Relaxed structures: GeSb2Se2Te2

Sheets with different numbers of (0001) layers were taken from layered GeSb2Se2Te2, stacked as in the bulk. Each sheet stands free in vacuum, and its atoms and in-plane lattice relaxed.

GeSb2Se2Te2 (R3m), relaxed in rev-vdW-DF2 (Quantum ESPRESSO):
{"group": "R3m", "cell": {"a": 4.145, "c": 40.234}, "sites": [["Ge", "3a", 0, 0, 0.4364], ["Sb", "3a", 0, 0, 0.0026], ["Sb", "3a", 0, 0, 0.5662], ["Se", "3a", 0, 0, 0.1329], ["Se", "3a", 0, 0, 0.8625], ["Te", "3a", 0, 0, 0.2851], ["Te", "3a", 0, 0, 0.7144]]}

A sheet of GeSb2Se2Te2 (R3m), 1 layer, relaxed in rev-vdW-DF2 (Quantum ESPRESSO):
7
Lattice="4.1122 0 0 -2.0561 3.5612 0 0 0 23.8732" pbc="T T F"
Se 0 0 6.441
Ge 2.056 1.187 7.636
Te 0 2.374 9.916
Sb 0 0 11.734
Te 2.056 1.187 13.828
Sb 0 2.374 15.912
Se 0 0 17.416

A sheet of GeSb2Se2Te2 (R3m), 2 layers, relaxed in rev-vdW-DF2 (Quantum ESPRESSO):
14
Lattice="4.1234 0 0 -2.0617 3.571 0 0 0 37.2413" pbc="T T F"
Se 0 0 6.347
Ge 2.062 1.19 7.536
Te 0 2.381 9.812
Sb 0 0 11.623
Te 2.062 1.19 13.715
Sb 0 2.381 15.791
Se 0 0 17.301
Se 2.062 1.19 19.934
Ge 0 2.381 21.136
Te 0 0 23.39
Sb 2.062 1.19 25.209
Te 0 2.381 27.293
Sb 0 0 29.38
Se 2.062 1.19 30.874
